Computed properties of NaFeS2O8 (C2/m)

This crystal was built from LiFeS2O8 (C2/m; itself made from NiSO4 by substitution) by replacing Li by Na.

PBEsol: plane-wave DFT (VASP), gave the structure
PET-OMat-S: machine-learned potential, relaxed for itself

Computing times, on virtual CPUs of a shared server
Method | k-points | One run
PBEsol (VASP) | 7×7×5 | 2.4 min on 8 CPUs
PET-OMat-S | n/a | under 1 s on 1 CPU
One run is the wall time to compute the 12-atom cell from scratch, at fixed geometry with those k-points, plus any analysis of its bands, orbitals and charges, which differs between methods.

The formation energy's elemental references include the S8 molecule. The spins were started parallel, and another order may lie lower.

The crystal is monoclinic, C2/m (No. 12), with a = 8.060 Å, b = 5.200 Å, c = 7.141 Å, β = 91.2°. Its sites are Na 2c (0, 0, 1/2); O 8j (0.466, 0.233, 0.203), 4i (0.281, 0, 0.404), 4i (0.237, 0, 0.062); S 4i (0.358, 0, 0.222); Fe 2a (0, 0, 0). Na has 6 O at 2.38 to 2.54 Å; Fe has 6 O at 1.95 to 2.03 Å; S has 4 O at 1.45 to 1.50 Å.

Property | Method and value
Band gap (eV) | PBEsol gives 0.63
Formation energy (eV/atom) | PBEsol gives −1.556
Spin moment per atom (μB) | PBEsol gives 0.42
Volume per atom (Å³) | PBEsol gives 12.47, PET-OMat-S gives 13.05
Bulk modulus (GPa) | PET-OMat-S gives 38

In PBEsol the valence edge is mainly O p and Fe d; the conduction edge is mainly Fe d.

At 0 K, PET-OMat-S finds no imaginary vibration in a supercell of 48 atoms.